ScMnPb (P63/mmc)

ScMnPb was modelled from Sc2Sn (P63/mmc) by replacing Sn by Pb, then replacing 50% of the Sc by Mn in an ordered pattern.

PBEsol: plane-wave DFT (our DFT code), gave the structure
HSE06: hybrid DFT (our DFT code), relaxed for itself
MACE-MPA-0: machine-learned potential, relaxed for itself

Computing times, on virtual CPUs of a shared AMD EPYC server
Method | k-points | One run
PBEsol (our DFT code) | 8×8×6 | 40 s on 1 CPU
TM (VASP) | 8×8×6 | not given
r2SCAN (our DFT code) | 8×8×6 | 41 s on 1 CPU
HSE06 (our DFT code) | 7×7×5 | 67 s on 8 CPUs
MACE-MPA-0 | n/a | under 1 s on 1 CPU
PBEsol+DMFT (w2dynamics) | 10×10×6 | not given
One run is the wall time to compute the 6-atom cell from scratch, at fixed geometry with those k-points, plus any analysis of its bands, orbitals and charges, which differs between methods. DMFT's k-points and times are for primitive cells, which can have fewer atoms, and one run covers its bands and all the iterations of its loop.

The formation energy's elemental references include antiferromagnetic fcc Mn. HSE06 tends to make a metal's bands too wide and its moments too large, so a GGA is often nearer to measurement. The density of states is a broadened average over interpolated bands, and can be 20% or more from the value at the Fermi level itself. Bulk ScMnPb was computed with parallel spins. At its relaxed geometry under PBEsol, the lower of two antiparallel starts ends within 15 meV per magnetic atom, so the true order is left open.

The crystal is hexagonal (P63/mmc). Its primitive cell in extended XYZ format, in Å:
6
Lattice="4.6675 0 0 -2.3338 4.0422 0 0 0 6.0841" pbc="T T T"
Sc 0 0 0
Sc 0 0 3.042
Mn 0 2.695 1.521
Mn 2.334 1.347 4.563
Pb 0 2.695 4.563
Pb 2.334 1.347 1.521

Formation energy (eV/atom): PBEsol gives −0.063, MACE-MPA-0 gives −0.092
Spin moment per atom (μB): PBEsol gives 0.88, HSE06 gives 1.51
Volume per atom (Å³): PBEsol gives 19.13, MACE-MPA-0 gives 20.81
Bulk modulus (GPa): PBEsol gives 83, MACE-MPA-0 gives 78
Density of states within 0.4 eV of E_F (states/eV per atom): PBEsol gives 0.88, HSE06 gives 0.62
Shear modulus (GPa): PBEsol gives 43, MACE-MPA-0 gives 37

It has no band gap in PBEsol, and the states at the Fermi level are mainly Mn d and Sc d. It has none in HSE06 either. r2SCAN in our DFT code disagrees on the formation energy, giving −0.251 eV/atom. Dynamical mean-field theory (PBEsol+DMFT in w2dynamics; U = 6 eV and J = 0.76 eV on Mn d) describes the paramagnet at 600 K. Such results depend on U and J. The paramagnet is a bad metal, in which d electrons of Mn scatter too strongly to form quasiparticles, so it has no mass enhancement. It has unscreened d moments of up to 3.2 μB.

At 0 K, PBEsol finds no imaginary vibration at the zone centre. Its PBEsol energy of mixing from Sc2Pb and Mn2Pb in the P63/mmc structure is −138 meV/atom.